CdGaSn2 (P4/mmm)

This crystal was modelled from InGaSn2 (P4/mmm) by replacing In by Cd.

Our DFT code relaxed the cell in r2SCAN, with our DFT code's soft PAW datasets, plane waves to 500 eV, Gaussian smearing of 0.1 eV. A copy was also relaxed with PBEsol (our DFT code).

Computing times, on virtual CPUs of a shared AMD EPYC server
Method | k-points | One run
r2SCAN (our DFT code) | 12×12×4 | 35 s on 1 CPU
r2SCAN (VASP) | 12×12×4 | not given
PBEsol (our DFT code) | 12×12×4 | 24 s on 1 CPU
r2SCAN+D3(BJ) (VASP) | 12×12×4 | not given
HSE06 (our DFT code) | 10×10×3 | 56 s on 2 CPUs
HISS (our DFT code) | 10×10×3 | 51 s on 2 CPUs
One run is the wall time to compute the 4-atom cell from scratch, at fixed geometry with those k-points, plus any analysis of its bands, orbitals and charges, which differs between methods.

The plasma energy is the unscreened one, from the bands' slopes on the Fermi surface, which was sampled on a fine grid of its own, and not on the k-mesh. It is not the plasmon's energy, which is shifted by transitions between bands. Among metals that have been measured, Drude fits to optical data mostly come within 10% of such values for simple and noble metals. They are up to about 40% lower for transition metals and their compounds, and lower still for strongly correlated ones. The mean over directions is a root mean square. The product ρλ of resistivity and mean free path follows from the Fermi surface alone, which was sampled on a fine grid of its own, and not on the k-mesh. It assumes one mean free path λ for all electrons, and gives neither ρ nor λ by itself. The smaller it is, the less resistivity a thin film's or wire's surfaces add. As a guide to real films it is rough: among metals that have been measured, fits to resistivity against thickness match it for some, and are larger for most, at times tenfold. The mean over directions is a harmonic one, and can be far from the value in any one direction: here the values in the basal plane and along c differ by a factor of up to 1.6.

Formation energy (eV/atom): r2SCAN gives 0.186, PBEsol gives 0.035
Volume per atom (Å³): r2SCAN gives 23.80, PBEsol gives 23.16
Drude plasma energy (mean over directions), in eV: r2SCAN gives 9.78, PBEsol gives 9.81
Resistivity times mean free path, ρλ (mean over directions), in 10⁻¹⁶ Ω m²: r2SCAN gives 7.61, PBEsol gives 7.32

It has no band gap in r2SCAN. It has none in HSE06 or HISS either.

At 0 K, PBEsol finds an imaginary vibration in a supercell of 128 atoms, which may only come from too few k-points. In r2SCAN it is unstable against its elements.

The crystal is tetragonal (P4/mmm). Its primitive cell in fractional coordinates:
a, b, c = 3.366, 3.366, 8.405 Å; α, β, γ = 90°, 90°, 90°
Ga 0 0 0.5
Cd 0 0 0
Sn 0.5 0.5 0.2641
Sn 0.5 0.5 0.7359